Relaxed structures: SiC

The amount of Mo in SiC was varied, by putting it in place of one Si atom (site 5 of 5) in cells of 70, 40 and 10 atoms. In each cell the atoms and the lattice relaxed.

SiC (R3m), relaxed in WC (Quantum ESPRESSO):
{"group": "R3m", "cell": {"a": 3.084, "c": 37.844}, "sites": [["C", "3a", 0, 0, 0.05], ["C", "3a", 0, 0, 0.1834], ["C", "3a", 0, 0, 0.3168], ["C", "3a", 0, 0, 0.5835], ["C", "3a", 0, 0, 0.7835], ["Si", "3a", 0, 0, 0], ["Si", "3a", 0, 0, 0.1334], ["Si", "3a", 0, 0, 0.2668], ["Si", "3a", 0, 0, 0.5334], ["Si", "3a", 0, 0, 0.7334]]}

SiC (R3m), relaxed in TM (VASP):
{"group": "R3m", "cell": {"a": 3.07, "c": 37.673}, "sites": [["C", "3a", 0, 0, 0.2165], ["C", "3a", 0, 0, 0.4165], ["C", "3a", 0, 0, 0.6832], ["C", "3a", 0, 0, 0.8166], ["C", "3a", 0, 0, 0.95], ["Si", "3a", 0, 0, 0.2666], ["Si", "3a", 0, 0, 0.4666], ["Si", "3a", 0, 0, 0.7332], ["Si", "3a", 0, 0, 0.8666], ["Si", "3a", 0, 0, 0]]}

Mo substituting for Si (site 5 of 5) in SiC (R3m), 2.86% Mo, spin-polarized, relaxed in r2SCAN (our DFT code):
{"group": "R3", "cell": {"a": 8.173, "c": 37.901}, "sites": [["C", "3a", 0, 0, 0.2126], ["C", "3a", 0, 0, 0.4165], ["C", "3a", 0, 0, 0.6831], ["C", "3a", 0, 0, 0.8165], ["C", "3a", 0, 0, 0.9502], ["C", "9b", 0.0438, 0.2365, 0.6167], ["C", "9b", 0.0473, 0.238, 0.4833], ["C", "9b", 0.0475, 0.2379, 0.8831], ["C", "9b", 0.0476, 0.2378, 0.35], ["C", "9b", 0.0484, 0.2385, 0.0832], ["C", "9b", 0.1292, 0.7183, 0.9513], ["C", "9b", 0.1416, 0.7149, 0.8161], ["C", "9b", 0.1424, 0.7136, 0.2164], ["C", "9b", 0.1436, 0.7148, 0.4163], ["C", "9b", 0.1449, 0.7165, 0.6838], ["Mo", "3a", 0, 0, 0.2665], ["Si", "3a", 0, 0, 0.0003], ["Si", "3a", 0, 0, 0.4666], ["Si", "3a", 0, 0, 0.7331], ["Si", "3a", 0, 0, 0.8665], ["Si", "9b", 0.0449, 0.2349, 0.9333], ["Si", "9b", 0.0466, 0.2378, 0.6667], ["Si", "9b", 0.0472, 0.238, 0.5332], ["Si", "9b", 0.0474, 0.238, 0.4], ["Si", "9b", 0.048, 0.2383, 0.1332], ["Si", "9b", 0.1407, 0.7149, 0.0007], ["Si", "9b", 0.1414, 0.7148, 0.8659], ["Si", "9b", 0.1422, 0.7101, 0.2666], ["Si", "9b", 0.1436, 0.7153, 0.7335], ["Si", "9b", 0.1439, 0.7152, 0.4663]]}

Mo substituting for Si (site 5 of 5) in SiC (R3m), 2.86% Mo, spin-polarized, relaxed in PBEsol (our DFT code):
{"group": "R3", "cell": {"a": 8.171, "c": 37.884}, "sites": [["C", "3a", 0, 0, 0.0498], ["C", "3a", 0, 0, 0.1835], ["C", "3a", 0, 0, 0.3169], ["C", "3a", 0, 0, 0.5835], ["C", "3a", 0, 0, 0.7872], ["C", "9b", 0.0468, 0.809, 0.4502], ["C", "9b", 0.0481, 0.8102, 0.2503], ["C", "9b", 0.0482, 0.8084, 0.8505], ["C", "9b", 0.0496, 0.8114, 0.9829], ["C", "9b", 0.0513, 0.7974, 0.7155], ["C", "9b", 0.1409, 0.43, 0.05], ["C", "9b", 0.1427, 0.4287, 0.1834], ["C", "9b", 0.143, 0.4289, 0.7836], ["C", "9b", 0.143, 0.4288, 0.3166], ["C", "9b", 0.1432, 0.4282, 0.5834], ["Mo", "3a", 0, 0, 0.7337], ["Si", "3a", 0, 0, 0.1335], ["Si", "3a", 0, 0, 0.2669], ["Si", "3a", 0, 0, 0.5334], ["Si", "3a", 0, 0, 0.9998], ["Si", "9b", 0.044, 0.8092, 0.4001], ["Si", "9b", 0.0481, 0.8078, 0.6659], ["Si", "9b", 0.0482, 0.8079, 0.8007], ["Si", "9b", 0.0485, 0.8106, 0.2003], ["Si", "9b", 0.0485, 0.8102, 0.9331], ["Si", "9b", 0.1422, 0.4288, 0], ["Si", "9b", 0.1424, 0.4287, 0.1334], ["Si", "9b", 0.1427, 0.4287, 0.2667], ["Si", "9b", 0.1429, 0.4316, 0.7334], ["Si", "9b", 0.143, 0.4284, 0.5334]]}

Mo substituting for Si (site 5 of 5) in SiC (R3m), 5% Mo, spin-polarized, relaxed in r2SCAN (our DFT code):
{"group": "R3m", "cell": {"a": 6.191, "c": 38.043}, "sites": [["C", "3a", 0, 0, 0.2119], ["C", "3a", 0, 0, 0.4159], ["C", "3a", 0, 0, 0.6848], ["C", "3a", 0, 0, 0.8167], ["C", "3a", 0, 0, 0.9499], ["C", "9b", 0.0008, 0.5004, 0.2164], ["C", "9b", 0.0009, 0.5005, 0.6835], ["C", "9b", 0.1668, 0.3337, 0.75], ["C", "9b", 0.168, 0.3361, 0.1493], ["C", "9b", 0.1756, 0.3512, 0.2849], ["Mo", "3a", 0, 0, 0.2658], ["Si", "3a", 0, 0, 0.4657], ["Si", "3a", 0, 0, 0.7341], ["Si", "3a", 0, 0, 0.8666], ["Si", "3a", 0, 0, 0], ["Si", "9b", 0.0005, 0.5003, 0.2667], ["Si", "9b", 0.0008, 0.5004, 0.7334], ["Si", "9b", 0.1668, 0.3335, 0.7999], ["Si", "9b", 0.1679, 0.3357, 0.199], ["Si", "9b", 0.168, 0.336, 0.3344]]}

Mo substituting for Si (site 5 of 5) in SiC (R3m), 20% Mo, relaxed in r2SCAN (our DFT code):
10
Lattice="-3.0915 0 0 -1.5457 -2.6773 0 1.5457 0.8924 13.0981" pbc="T T T"
Si 0 0 0.153
C -3.091 -1.785 0.763
Si -3.091 -1.785 2.666
C -1.546 -0.892 3.274
Si -1.546 -0.892 5.182
C -3.091 -1.785 5.796
Si -3.091 -1.785 7.71
C 0 0 8.311
Mo 0 0 10.43
C -3.091 -1.785 11.353

Mo substituting for Si (site 5 of 5) in SiC (R3m), 20% Mo, relaxed in PBEsol (our DFT code):
10
Lattice="-3.0857 0 0 -1.5428 -2.6723 0 1.5428 0.8908 13.0826" pbc="T T T"
Si 0 0 0.148
C -3.086 -1.782 0.76
Si -3.086 -1.782 2.661
C -1.543 -0.891 3.272
Si -1.543 -0.891 5.177
C -3.086 -1.782 5.794
Si -3.086 -1.782 7.705
C 0 0 8.311
Mo 0 0 10.41
C -3.086 -1.782 11.332

Mo substituting for Si (site 5 of 5) in SiC (R3m), 20% Mo, relaxed in WC (Quantum ESPRESSO):
10
Lattice="-3.0912 0 0 -1.5456 -2.677 0 1.5456 0.8923 13.1053" pbc="T T T"
Si 0 0 0.148
C -3.091 -1.785 0.761
Si -3.091 -1.785 2.666
C -1.546 -0.892 3.277
Si -1.546 -0.892 5.186
C -3.091 -1.785 5.804
Si -3.091 -1.785 7.719
C 0 0 8.326
Mo 0 0 10.428
C -3.091 -1.785 11.352

Mo substituting for Si (site 5 of 5) in SiC (R3m), 20% Mo, relaxed in TM (VASP):
10
Lattice="-3.0786 0 0 -1.5393 -2.6661 0 1.5393 0.8887 13.0794" pbc="T T T"
Si 0 0 0.16
C -3.079 -1.777 0.767
Si -3.079 -1.777 2.664
C -1.539 -0.889 3.272
Si -1.539 -0.889 5.173
C -3.079 -1.777 5.786
Si -3.079 -1.777 7.694
C 0 0 8.291
Mo 0 0 10.401
C -3.079 -1.777 11.35
